Relaxed structures: SrTiO3

The crystal structure of SrTiO3 was changed from Pm-3m to R3m or P4mm. The composition was held, and the atoms and the lattice relaxed within each structure's symmetry.

SrTiO3 (R3m), relaxed in PBE (GPAW):
{"group": "R3m", "cell": {"a": 5.582, "c": 6.858}, "sites": [["O", "9b", 0, 0.5, 0.987], ["Sr", "3a", 0, 0, 0.0038], ["Ti", "3a", 0, 0, 0.5063]]}
